Relaxed structures: Ti2CoCu

Films of Ti2CoCu with (110) faces were cut to different thicknesses. Each has the bulk's composition, and bare surfaces. The in-plane lattice was held at the bulk's, and all atoms relaxed.

Ti2CoCu (P4mm), spin-polarized, relaxed in r2SCAN:
{"group": "P4mm", "cell": {"a": 3.054, "c": 5.934}, "sites": [["Co", "1b", 0.5, 0.5, 0.121], ["Cu", "1a", 0, 0, 0.892], ["Ti", "1a", 0, 0, 0.3435], ["Ti", "1b", 0.5, 0.5, 0.6435]]}

The (110) surface of Ti2CoCu (P4mm), 4.3 Å film, spin-polarized, relaxed in r2SCAN:
8
Lattice="5.934 0 0 0 4.3181 0 0 0 15.1425" pbc="T T F"
Cu 0.719 2.159 6.419
Ti 3.923 2.159 6.506
Ti 2.044 0 6.604
Co 5.183 0 6.779
Co 5.183 2.159 8.364
Ti 2.044 2.159 8.539
Ti 3.923 0 8.637
Cu 0.719 0 8.723

The (110) surface of Ti2CoCu (P4mm), 4.3 Å film, spin-polarized, relaxed in PBEsol:
8
Lattice="5.7958 0 0 0 4.2853 0 0 0 15.1425" pbc="T T F"
Cu 0.702 2.143 6.437
Ti 3.86 2.143 6.534
Ti 1.993 0 6.597
Co 5.036 0 6.75
Co 5.036 2.143 8.392
Ti 1.993 2.143 8.545
Ti 3.86 0 8.609
Cu 0.702 0 8.705

The (110) surface of Ti2CoCu (P4mm), 6.4 Å film, spin-polarized, relaxed in r2SCAN:
12
Lattice="5.934 0 0 0 4.3181 0 0 0 17.285" pbc="T T F"
Ti 2.071 0 6.469
Cu 0.685 2.159 6.559
Ti 3.963 2.159 6.57
Co 5.213 0 6.652
Cu 0.692 0 8.643
Ti 3.818 0 8.643
Ti 2.111 2.159 8.643
Co 5.119 2.159 8.643
Co 5.213 0 10.633
Cu 0.685 2.159 10.726
Ti 3.963 2.159 10.715
Ti 2.071 0 10.816

The (110) surface of Ti2CoCu (P4mm), 6.4 Å film, spin-polarized, relaxed in PBEsol:
12
Lattice="5.7958 0 0 0 4.2853 0 0 0 17.285" pbc="T T F"
Ti 2.009 0 6.49
Cu 0.691 2.143 6.507
Ti 3.905 2.143 6.575
Co 5.046 0 6.736
Cu 0.709 0 8.643
Ti 3.715 0 8.643
Ti 2.043 2.143 8.643
Co 5.004 2.143 8.643
Co 5.046 0 10.549
Ti 3.905 2.143 10.71
Ti 2.009 0 10.795
Cu 0.691 2.143 10.778

The (110) surface of Ti2CoCu (P4mm), 8.6 Å film, spin-polarized, relaxed in r2SCAN (doubtful):
16
Lattice="5.934 0 0 0 4.3181 0 0 0 19.4276" pbc="T T F"
Cu 0.697 2.159 6.446
Ti 2.047 0 6.479
Ti 3.988 2.159 6.506
Co 5.26 0 6.731
Ti 2.103 2.159 8.545
Co 5.146 2.159 8.553
Ti 3.837 0 8.657
Cu 0.658 0 8.781
Cu 0.658 2.159 10.646
Ti 3.837 2.159 10.77
Ti 2.103 0 10.883
Co 5.146 0 10.875
Co 5.26 2.159 12.697
Ti 3.988 0 12.921
Ti 2.047 2.159 12.949
Cu 0.697 0 12.981

The (110) surface of Ti2CoCu (P4mm), 8.6 Å film, spin-polarized, relaxed in PBEsol:
16
Lattice="5.7958 0 0 0 4.2853 0 0 0 19.4276" pbc="T T F"
Cu 0.689 2.143 6.391
Ti 1.933 0 6.52
Ti 3.939 2.143 6.531
Co 5.155 0 6.79
Ti 2.042 2.143 8.531
Co 5.004 2.143 8.539
Ti 3.757 0 8.659
Cu 0.664 0 8.806
Cu 0.664 2.143 10.622
Ti 3.757 2.143 10.769
Ti 2.042 0 10.896
Co 5.004 0 10.888
Co 5.155 2.143 12.637
Ti 3.939 0 12.896
Ti 1.933 2.143 12.908
Cu 0.689 0 13.037
